Computed properties of CSi2N4 (P21/m)

This crystal was modelled from GeSi2N4 (P21/m; itself made from Si3N4 by substitution) by replacing Ge by Hf, then replacing Hf by C.

PBEsol: plane-wave DFT (VASP), gave the structure
HSE06@PBE: hybrid DFT (GPAW), at the PBEsol geometry
PET-OMAD-S: machine-learned potential, relaxed for itself

Computing times, on virtual CPUs of a shared server
Method | k-points | One run
PBEsol (VASP) | 4×8×4 | not given
LAK (VASP) | 4×8×4 | not given
HSE06@PBE (GPAW) | 2×5×2 | 2.9 min on 2 CPUs
PET-OMAD-S | n/a | under 1 s on 1 CPU
One run is the wall time to compute the 14-atom cell from scratch, at fixed geometry with those k-points, plus any analysis of its bands, orbitals and charges, which differs between methods.

The formation energy's elemental references include diamond-cubic C. In PBEsol, the valence edge lies off the points of symmetry and was only roughly located, which at times puts the hole mass 10% or more off.

The crystal is monoclinic (P21/m). Its primitive cell in POSCAR format:
CSi2N4
1.0
3.5833 0 6.351
0 2.7574 0
-7.1965 0 0.0152
N Si C
8 4 2
Direct
0.6779 0.25 0.3274
0.3221 0.75 0.6726
0.6759 0.25 0.7054
0.0021 0.75 0.6833
0.7088 0.75 0.0595
0.2912 0.25 0.9405
0.3241 0.75 0.2946
0.9979 0.25 0.3167
0.844 0.25 0.6008
0.5964 0.75 0.7866
0.4036 0.25 0.2134
0.156 0.75 0.3992
0.2281 0.75 0.8075
0.7719 0.25 0.1925

Property | Method and value
Band gap (eV) | PBEsol gives 2.00, HSE06@PBE gives 3.61
Formation energy (eV/atom) | PBEsol gives −0.576, PET-OMAD-S gives −0.579
Volume per atom (Å³) | PBEsol gives 9.01, PET-OMAD-S gives 9.01
Bulk modulus (GPa) | PET-OMAD-S gives 261
Harmonic-mean hole mass (m_e) | PBEsol gives 1.02

In PBEsol the gap is indirect; the valence edge is mainly N p; the conduction edge is mainly C p, N s and C s. The tight-binding model GFN1-xTB disagrees on the harmonic-mean hole mass, giving 1.97 m_e.

A sample of this composition has been made, with a cell that fits Aea2 (Riedel et al., 1997).

At 0 K, PET-OMAD-S finds no imaginary vibration in a supercell of 56 atoms.